Relaxed structures: Sc2CoIn

Films of Sc2CoIn with (110) faces were cut to different thicknesses. Each has the bulk's composition, and bare surfaces. The in-plane lattice was held at the bulk's, and all atoms relaxed.

Sc2CoIn (P4/mmm), spin-polarized, relaxed in r2SCAN (VASP):
{"group": "P4/mmm", "cell": {"a": 3.289, "c": 7.087}, "sites": [["Co", "1c", 0.5, 0.5, 0], ["In", "1d", 0.5, 0.5, 0.5], ["Sc", "2g", 0, 0, 0.2113]]}

Sc2CoIn (P4/mmm), spin-polarized, relaxed in PBEsol (VASP):
{"group": "P4/mmm", "cell": {"a": 3.161, "c": 7.271}, "sites": [["Co", "1c", 0.5, 0.5, 0], ["In", "1d", 0.5, 0.5, 0.5], ["Sc", "2g", 0, 0, 0.2064]]}

The (110) surface of Sc2CoIn (P4/mmm), 4.5 Å film, spin-polarized, relaxed in r2SCAN (VASP):
8
Lattice="7.0881 0 0 0 4.6521 0 0 0 15.2355" pbc="T T F"
Sc 1.499 2.326 6.416
Sc 5.589 2.326 6.416
In 3.544 0 6.471
Co 0 0 6.749
Co 0 2.326 8.486
Sc 1.499 0 8.82
Sc 5.589 0 8.82
In 3.544 2.326 8.764

The (110) surface of Sc2CoIn (P4/mmm), 4.5 Å film, spin-polarized, relaxed in PBEsol (VASP):
8
Lattice="7.2714 0 0 0 4.471 0 0 0 15.2355" pbc="T T F"
In 3.636 0 6.496
Sc 1.529 2.235 6.46
Sc 5.742 2.235 6.46
Co 0 0 6.933
Co 0 2.235 8.302
In 3.636 2.235 8.74
Sc 1.529 0 8.775
Sc 5.742 0 8.775

The (110) surface of Sc2CoIn (P4/mmm), 6.7 Å film, spin-polarized, relaxed in r2SCAN (VASP):
12
Lattice="7.0881 0 0 0 4.6521 0 0 0 17.471" pbc="T T F"
In 3.544 0 6.34
Sc 1.503 2.326 6.375
Sc 5.585 2.326 6.375
Co 0 0 6.639
Sc 1.51 0 8.735
Sc 5.578 0 8.735
Co 0 2.326 8.735
In 3.544 2.326 8.735
Co 0 0 10.832
In 3.544 0 11.131
Sc 1.503 2.326 11.096
Sc 5.585 2.326 11.096

The (110) surface of Sc2CoIn (P4/mmm), 6.7 Å film, spin-polarized, relaxed in PBEsol (VASP):
12
Lattice="7.2714 0 0 0 4.471 0 0 0 17.471" pbc="T T F"
In 3.636 0 6.379
Sc 1.491 2.235 6.48
Sc 5.78 2.235 6.48
Co 0 0 6.81
Sc 1.517 0 8.735
Sc 5.754 0 8.735
Co 0 2.235 8.735
In 3.636 2.235 8.735
Co 0 0 10.661
Sc 1.491 2.235 10.991
Sc 5.78 2.235 10.991
In 3.636 0 11.092

The (110) surface of Sc2CoIn (P4/mmm), 8.9 Å film, spin-polarized, relaxed in r2SCAN (VASP):
16
Lattice="7.0881 0 0 0 4.6521 0 0 0 19.7064" pbc="T T F"
In 3.544 0 6.321
Sc 1.492 2.326 6.309
Sc 5.597 2.326 6.309
Co 0 0 6.628
Co 0 2.326 8.642
In 3.544 2.326 8.598
Sc 1.504 0 8.7
Sc 5.584 0 8.7
Sc 1.504 2.326 11.006
Sc 5.584 2.326 11.006
Co 0 0 11.065
In 3.544 0 11.109
Co 0 2.326 13.079
Sc 1.492 0 13.398
Sc 5.597 0 13.398
In 3.544 2.326 13.385

The (110) surface of Sc2CoIn (P4/mmm), 8.9 Å film, spin-polarized, relaxed in PBEsol (VASP):
16
Lattice="7.2714 0 0 0 4.471 0 0 0 19.7064" pbc="T T F"
In 3.636 0 6.406
Sc 1.484 2.235 6.456
Sc 5.788 2.235 6.456
Co 0 0 6.848
In 3.636 2.235 8.627
Sc 1.506 0 8.736
Sc 5.766 0 8.736
Co 0 2.235 8.651
Sc 1.506 2.235 10.971
Sc 5.766 2.235 10.971
Co 0 0 11.055
In 3.636 0 11.08
Co 0 2.235 12.859
Sc 1.484 0 13.251
Sc 5.788 0 13.251
In 3.636 2.235 13.3
